Relaxed structures: Nb4AlC3

The amount of Sn in Nb4AlC3 was varied, by putting it in place of one Al atom in cells of 64 and 32 atoms. In each cell the atoms and the lattice relaxed.

Nb4AlC3 (P63/mmc), relaxed in HSE12s:
{"group": "P6_3/mmc", "cell": {"a": 3.118, "c": 24.155}, "sites": [["Al", "2c", "1/3", "2/3", 0.25], ["C", "2a", 0, 0, 0], ["C", "4f", "1/3", "2/3", 0.6079], ["Nb", "4e", 0, 0, 0.1564], ["Nb", "4f", "1/3", "2/3", 0.055]]}

Sn substituting for Al in Nb4AlC3 (P63/mmc), 12.5% Sn, relaxed in r2SCAN:
{"group": "P-6m2", "cell": {"a": 6.294, "c": 24.336}, "sites": [["Al", "1f", "2/3", "1/3", 0.5], ["Al", "3j", 0.5009, 0.0017, 0], ["Al", "3k", 0.1666, 0.3331, 0.5], ["C", "2g", 0, 0, 0.3589], ["C", "2h", "1/3", "2/3", 0.2511], ["C", "2i", "2/3", "1/3", 0.1432], ["C", "6n", 0.1668, 0.3337, 0.143], ["C", "6n", 0.3332, 0.1666, 0.251], ["C", "6n", 0.5, 0, 0.3589], ["Nb", "2g", 0, 0, 0.1963], ["Nb", "2h", "1/3", "2/3", 0.0941], ["Nb", "2h", "1/3", "2/3", 0.4075], ["Nb", "2i", "2/3", "1/3", 0.3058], ["Nb", "6n", 0.0008, 0.5004, 0.196], ["Nb", "6n", 0.1668, 0.3335, 0.3059], ["Nb", "6n", 0.3333, 0.1667, 0.4075], ["Nb", "6n", 0.3343, 0.1671, 0.095], ["Sn", "1a", 0, 0, 0]]}

Sn substituting for Al in Nb4AlC3 (P63/mmc), 12.5% Sn, relaxed in PBEsol:
{"group": "P-6m2", "cell": {"a": 6.251, "c": 24.185}, "sites": [["Al", "1f", "2/3", "1/3", 0.5], ["Al", "3j", 0.5003, 0.0007, 0], ["Al", "3k", 0.1666, 0.3332, 0.5], ["C", "2g", 0, 0, 0.3589], ["C", "2h", "1/3", "2/3", 0.2511], ["C", "2i", "2/3", "1/3", 0.1432], ["C", "6n", 0.1668, 0.3336, 0.143], ["C", "6n", 0.3332, 0.1666, 0.251], ["C", "6n", 0.5, 0, 0.3589], ["Nb", "2g", 0, 0, 0.1964], ["Nb", "2h", "1/3", "2/3", 0.0943], ["Nb", "2h", "1/3", "2/3", 0.4074], ["Nb", "2i", "2/3", "1/3", 0.3057], ["Nb", "6n", 0.0007, 0.5003, 0.1961], ["Nb", "6n", 0.1667, 0.3335, 0.3058], ["Nb", "6n", 0.3333, 0.1667, 0.4073], ["Nb", "6n", 0.3341, 0.1671, 0.095], ["Sn", "1a", 0, 0, 0]]}

Sn substituting for Al in Nb4AlC3 (P63/mmc), 12.5% Sn, relaxed in HSE06:
{"group": "P-6m2", "cell": {"a": 6.256, "c": 24.222}, "sites": [["Al", "1f", "2/3", "1/3", 0.5], ["Al", "3j", 0.5003, 0.0005, 0], ["Al", "3k", 0.1666, 0.3332, 0.5], ["C", "2g", 0, 0, 0.3587], ["C", "2h", "1/3", "2/3", 0.2512], ["C", "2i", "2/3", "1/3", 0.1435], ["C", "6n", 0.1668, 0.3336, 0.1434], ["C", "6n", 0.3332, 0.1666, 0.2511], ["C", "6n", 0.5, 0, 0.3587], ["Nb", "2g", 0, 0, 0.1964], ["Nb", "2h", "1/3", "2/3", 0.0947], ["Nb", "2h", "1/3", "2/3", 0.4072], ["Nb", "2i", "2/3", "1/3", 0.3059], ["Nb", "6n", 0.0007, 0.5004, 0.1961], ["Nb", "6n", 0.1667, 0.3334, 0.306], ["Nb", "6n", 0.3333, 0.1667, 0.4071], ["Nb", "6n", 0.3338, 0.1669, 0.0954], ["Sn", "1a", 0, 0, 0]]}

Sn substituting for Al in Nb4AlC3 (P63/mmc), 12.5% Sn, relaxed in HSE12s:
{"group": "P-6m2", "cell": {"a": 6.246, "c": 24.203}, "sites": [["Al", "1f", "2/3", "1/3", 0.5], ["Al", "3j", 0.5002, 0.0005, 0], ["Al", "3k", 0.1666, 0.3333, 0.5], ["C", "2g", 0, 0, 0.3586], ["C", "2h", "1/3", "2/3", 0.2512], ["C", "2i", "2/3", "1/3", 0.1436], ["C", "6n", 0.1668, 0.3336, 0.1435], ["C", "6n", 0.3332, 0.1666, 0.2511], ["C", "6n", 0.5, 0, 0.3586], ["Nb", "2g", 0, 0, 0.1965], ["Nb", "2h", "1/3", "2/3", 0.0949], ["Nb", "2h", "1/3", "2/3", 0.407], ["Nb", "2i", "2/3", "1/3", 0.3057], ["Nb", "6n", 0.0008, 0.5004, 0.1962], ["Nb", "6n", 0.1667, 0.3334, 0.3058], ["Nb", "6n", 0.3333, 0.1667, 0.4069], ["Nb", "6n", 0.3339, 0.1669, 0.0955], ["Sn", "1a", 0, 0, 0]]}

Sn substituting for Al in Nb4AlC3 (P63/mmc), 25% Sn, relaxed in r2SCAN:
{"group": "P-6m2", "cell": {"a": 3.154, "c": 48.697}, "sites": [["Al", "1b", 0, 0, 0.5], ["Al", "2h", "1/3", "2/3", 0.2514], ["C", "2g", 0, 0, 0.1811], ["C", "2g", 0, 0, 0.3218], ["C", "2h", "1/3", "2/3", 0.0734], ["C", "2h", "1/3", "2/3", 0.4296], ["C", "2i", "2/3", "1/3", 0.1274], ["C", "2i", "2/3", "1/3", 0.3757], ["Nb", "2g", 0, 0, 0.0998], ["Nb", "2g", 0, 0, 0.4031], ["Nb", "2h", "1/3", "2/3", 0.1546], ["Nb", "2h", "1/3", "2/3", 0.3483], ["Nb", "2i", "2/3", "1/3", 0.0496], ["Nb", "2i", "2/3", "1/3", 0.2054], ["Nb", "2i", "2/3", "1/3", 0.2977], ["Nb", "2i", "2/3", "1/3", 0.4538], ["Sn", "1a", 0, 0, 0]]}

Sn substituting for Al in Nb4AlC3 (P63/mmc), 25% Sn, relaxed in PBEsol:
{"group": "P-6m2", "cell": {"a": 3.132, "c": 48.406}, "sites": [["Al", "1b", 0, 0, 0.5], ["Al", "2h", "1/3", "2/3", 0.2514], ["C", "2g", 0, 0, 0.181], ["C", "2g", 0, 0, 0.3218], ["C", "2h", "1/3", "2/3", 0.0734], ["C", "2h", "1/3", "2/3", 0.4296], ["C", "2i", "2/3", "1/3", 0.1273], ["C", "2i", "2/3", "1/3", 0.3757], ["Nb", "2g", 0, 0, 0.0998], ["Nb", "2g", 0, 0, 0.4031], ["Nb", "2h", "1/3", "2/3", 0.1545], ["Nb", "2h", "1/3", "2/3", 0.3483], ["Nb", "2i", "2/3", "1/3", 0.0496], ["Nb", "2i", "2/3", "1/3", 0.2053], ["Nb", "2i", "2/3", "1/3", 0.2977], ["Nb", "2i", "2/3", "1/3", 0.4537], ["Sn", "1a", 0, 0, 0]]}

Sn substituting for Al in Nb4AlC3 (P63/mmc), 25% Sn, relaxed in HSE06:
{"group": "P-6m2", "cell": {"a": 3.135, "c": 48.475}, "sites": [["Al", "1b", 0, 0, 0.5], ["Al", "2h", "1/3", "2/3", 0.2514], ["C", "2g", 0, 0, 0.1809], ["C", "2g", 0, 0, 0.3219], ["C", "2h", "1/3", "2/3", 0.0736], ["C", "2h", "1/3", "2/3", 0.4294], ["C", "2i", "2/3", "1/3", 0.1273], ["C", "2i", "2/3", "1/3", 0.3757], ["Nb", "2g", 0, 0, 0.0998], ["Nb", "2g", 0, 0, 0.403], ["Nb", "2h", "1/3", "2/3", 0.1546], ["Nb", "2h", "1/3", "2/3", 0.3483], ["Nb", "2i", "2/3", "1/3", 0.0498], ["Nb", "2i", "2/3", "1/3", 0.2051], ["Nb", "2i", "2/3", "1/3", 0.2978], ["Nb", "2i", "2/3", "1/3", 0.4535], ["Sn", "1a", 0, 0, 0]]}

Sn substituting for Al in Nb4AlC3 (P63/mmc), 25% Sn, relaxed in HSE12s:
{"group": "P-6m2", "cell": {"a": 3.13, "c": 48.442}, "sites": [["Al", "1b", 0, 0, 0.5], ["Al", "2h", "1/3", "2/3", 0.2514], ["C", "2g", 0, 0, 0.1808], ["C", "2g", 0, 0, 0.322], ["C", "2h", "1/3", "2/3", 0.0736], ["C", "2h", "1/3", "2/3", 0.4293], ["C", "2i", "2/3", "1/3", 0.1272], ["C", "2i", "2/3", "1/3", 0.3756], ["Nb", "2g", 0, 0, 0.0997], ["Nb", "2g", 0, 0, 0.403], ["Nb", "2h", "1/3", "2/3", 0.1544], ["Nb", "2h", "1/3", "2/3", 0.3483], ["Nb", "2i", "2/3", "1/3", 0.0498], ["Nb", "2i", "2/3", "1/3", 0.205], ["Nb", "2i", "2/3", "1/3", 0.2979], ["Nb", "2i", "2/3", "1/3", 0.4534], ["Sn", "1a", 0, 0, 0]]}
